Crystal record: AlNbO4 (Cmc21)

This crystal was derived from ScTaO4 (Cmc21; itself made from LaTaO4 by substitution) by replacing Sc by Al, then replacing Ta by Nb.

Method
PBEsol: plane-wave DFT (GPAW), gave the structure
HSE06@PBE: hybrid DFT (GPAW), at the PBEsol geometry
MACE-MPA-0: machine-learned potential, relaxed for itself
PBE: plane-wave DFT (VASP), at the PBEsol geometry

Computing times, on virtual CPUs of a shared server
Method | k-points | One run
PBEsol (GPAW) | 8×8×6 | 4.5 min on 8 CPUs
HSE06@PBE (GPAW) | 4×4×3 | 8.8 min on 4 CPUs
MACE-MPA-0 | n/a | under 1 s on 1 CPU
One run is the wall time to compute the 12-atom cell from scratch, at fixed geometry with those k-points, plus any analysis of its bands, orbitals and charges, which differs between methods.

A machine-learned potential finds that this structure, once disturbed, distorts and gains at least 13 meV per atom.

Structure
The crystal is orthorhombic (Cmc21). Its primitive cell in fractional coordinates:
a, b, c = 8.21, 8.21, 4.955 Å; α, β, γ = 90°, 90°, 154.74°
O 0.874 0.126 0.8892
O 0.126 0.874 0.3892
O 0.4891 0.5109 0.1053
O 0.5109 0.4891 0.6053
O 0.7382 0.2618 0.3716
O 0.2618 0.7382 0.8716
O 0.6465 0.3535 0.9402
O 0.3535 0.6465 0.4402
Al 0.759 0.241 0.9991
Al 0.241 0.759 0.4991
Nb 0.5881 0.4119 0.2612
Nb 0.4119 0.5881 0.7612

Nb has 5 O at 1.76 to 2.11 Å; Al has 5 O at 1.83 to 1.92 Å.

Stability
At 0 K, MACE-MPA-0 finds it unstable, with imaginary vibration at the zone centre (down to 102i cm⁻¹).

Properties
Band gap (eV): PBEsol gives 3.12, HSE06@PBE gives 5.03, PBE gives 3.12
Formation energy (eV/atom): PBEsol gives −2.687, MACE-MPA-0 gives −2.736
Volume per atom (Å³): PBEsol gives 11.88, MACE-MPA-0 gives 12.48
Harmonic-mean electron mass (m_e): PBE gives 2.041

In PBEsol the gap is nearly direct; the valence edge is mainly O p; the conduction edge is mainly Nb d.